Relaxed structures: LaNiO3

In LaNiO3, one Ni atom in 8 was replaced by Ti or V. All runs used one cell of 40 atoms, in which the atoms and the lattice relaxed.

LaNiO3 (R-3c), spin-polarized, relaxed in r2SCAN+rVV10:
{"group": "R-3c", "cell": {"a": 5.441, "c": 13.046}, "sites": [["La", "6a", 0, 0, 0.25], ["Ni", "6b", 0, 0, 0], ["O", "18e", 0, 0.4491, 0.75]]}

Ti substituting for Ni in LaNiO3 (R-3c), 1 in 8, spin-polarized, relaxed in r2SCAN:
{"group": "R-3", "cell": {"a": 10.983, "c": 13.158}, "sites": [["La", "6c", 0, 0, 0.2534], ["La", "18f", 0.0037, 0.5009, 0.2488], ["Ni", "3b", 0, 0, 0.5], ["Ni", "9d", 0, 0.5, 0.5], ["Ni", "9e", 0, 0.5, 0], ["O", "18f", 0.0017, 0.7208, 0.2547], ["O", "18f", 0.0078, 0.2244, 0.2485], ["O", "18f", 0.0533, 0.1648, 0.9167], ["O", "18f", 0.0605, 0.8902, 0.4161], ["Ti", "3a", 0, 0, 0]]}

Ti substituting for Ni in LaNiO3 (R-3c), 1 in 8, spin-polarized, relaxed in PBEsol (doubtful):
{"group": "R-3", "cell": {"a": 10.857, "c": 13.023}, "sites": [["La", "6c", 0, 0, 0.2555], ["La", "18f", 0.0063, 0.5027, 0.2485], ["Ni", "3b", 0, 0, 0.5], ["Ni", "9d", 0, 0.5, 0.5], ["Ni", "9e", 0, 0.5, 0], ["O", "18f", 0.0018, 0.2775, 0.7474], ["O", "18f", 0.0021, 0.225, 0.2486], ["O", "18f", 0.0574, 0.1671, 0.9158], ["O", "18f", 0.063, 0.896, 0.4171], ["Ti", "3a", 0, 0, 0]]}

Ti substituting for Ni in LaNiO3 (R-3c), 1 in 8, spin-polarized, relaxed in r2SCAN+rVV10:
{"group": "R-3", "cell": {"a": 10.942, "c": 13.117}, "sites": [["La", "6c", 0, 0, 0.2535], ["La", "18f", 0.0039, 0.501, 0.2489], ["Ni", "3b", 0, 0, 0.5], ["Ni", "9d", 0, 0.5, 0.5], ["Ni", "9e", 0, 0.5, 0], ["O", "18f", 0.0016, 0.7217, 0.2545], ["O", "18f", 0.0073, 0.225, 0.2485], ["O", "18f", 0.0542, 0.1651, 0.9166], ["O", "18f", 0.0613, 0.8915, 0.4161], ["Ti", "3a", 0, 0, 0]]}

V substituting for Ni in LaNiO3 (R-3c), 1 in 8, spin-polarized, relaxed in r2SCAN:
{"group": "R-3", "cell": {"a": 10.982, "c": 13.147}, "sites": [["La", "6c", 0, 0, 0.2552], ["La", "18f", 0.0049, 0.5033, 0.2482], ["Ni", "3b", 0, 0, 0.5], ["Ni", "9d", 0, 0.5, 0.5], ["Ni", "9e", 0, 0.5, 0], ["O", "18f", 0.001, 0.7212, 0.2513], ["O", "18f", 0.0024, 0.2219, 0.2498], ["O", "18f", 0.0506, 0.1585, 0.9192], ["O", "18f", 0.0558, 0.8901, 0.4176], ["V", "3a", 0, 0, 0]]}

V substituting for Ni in LaNiO3 (R-3c), 1 in 8, spin-polarized, relaxed in PBEsol (doubtful):
{"group": "R-3", "cell": {"a": 10.86, "c": 13.009}, "sites": [["La", "6c", 0, 0, 0.2546], ["La", "18f", 0.0078, 0.5041, 0.2487], ["Ni", "3b", 0, 0, 0.5], ["Ni", "9d", 0, 0.5, 0.5], ["Ni", "9e", 0, 0.5, 0], ["O", "18f", 0.0028, 0.2784, 0.7463], ["O", "18f", 0.003, 0.2246, 0.2478], ["O", "18f", 0.0507, 0.1605, 0.9179], ["O", "18f", 0.0645, 0.8971, 0.4173], ["V", "3a", 0, 0, 0]]}

V substituting for Ni in LaNiO3 (R-3c), 1 in 8, spin-polarized, relaxed in r2SCAN+rVV10:
{"group": "R-3", "cell": {"a": 10.942, "c": 13.104}, "sites": [["La", "6c", 0, 0, 0.255], ["La", "18f", 0.0052, 0.5033, 0.2484], ["Ni", "3b", 0, 0, 0.5], ["Ni", "9d", 0, 0.5, 0.5], ["Ni", "9e", 0, 0.5, 0], ["O", "18f", 0.0004, 0.7216, 0.2517], ["O", "18f", 0.0025, 0.2228, 0.2495], ["O", "18f", 0.0512, 0.1588, 0.919], ["O", "18f", 0.0573, 0.8914, 0.4176], ["V", "3a", 0, 0, 0]]}
